Computed properties of AuSn2Te3 (Immm)

This crystal was modelled from AgSn2Te3 (Immm) by replacing Ag by Au.

How was it computed?
We optimised the atoms and lattice with plane-wave r2SCAN in VASP, keeping the symmetry. For comparison we relaxed it with PBEsol (GPAW) and the machine-learned potential PET-OMat-S.

Computing times, on virtual CPUs of a shared AMD EPYC server
Method | k-points | One run
r2SCAN (VASP) | 9×9×9 | not given
r2SCAN (GPAW) | 9×9×9 | 13 min on 8 CPUs
PBEsol (GPAW) | 9×9×9 | 3.2 min on 8 CPUs
LAK (VASP) | 9×9×9 | not given
v2-sregTM (VASP) | 9×9×9 | not given
HSE06 (VASP) | 8×8×8 | not given
PET-OMat-S | n/a | under 1 s on 1 CPU
One run is the wall time to compute the 6-atom cell from scratch, at fixed geometry with those k-points, plus any analysis of its bands, orbitals and charges, which differs between methods. HSE06 (VASP) takes its exact exchange from every second k-point along each axis.

A machine-learned potential finds that this structure, once disturbed, distorts and gains at least 32 meV per atom. The density of states is a broadened average over interpolated bands, and can be 20% or more from the value at the Fermi level itself.

Where are the atoms?
The crystal is orthorhombic (Immm). Its primitive cell in POSCAR format:
AuSn2Te3
1.0
-4.3572 0 0
0 6.1501 0
2.1786 -3.0751 -6.414
Au Sn Te
1 2 3
Direct
0 0 0
0.6723 0.6723 0.3447
0.3277 0.3277 0.6553
0 0.5 0
0.3453 0.8453 0.6906
0.6547 0.1547 0.3094

What is known of its stability?
At 0 K, PET-OMat-S finds almost no stiffness against one strain.

What does the calculation predict?
Method | Formation energy (eV/atom) | Volume per atom (Å³) | Density of states at E_F (states/eV per atom)
r2SCAN | −0.147 | 28.65 | 0.38
PBEsol | −0.175 | 27.53 | 0.40
PET-OMat-S | −0.175 | 29.32 | n/a

It has no band gap in r2SCAN. It has none in HSE06 either.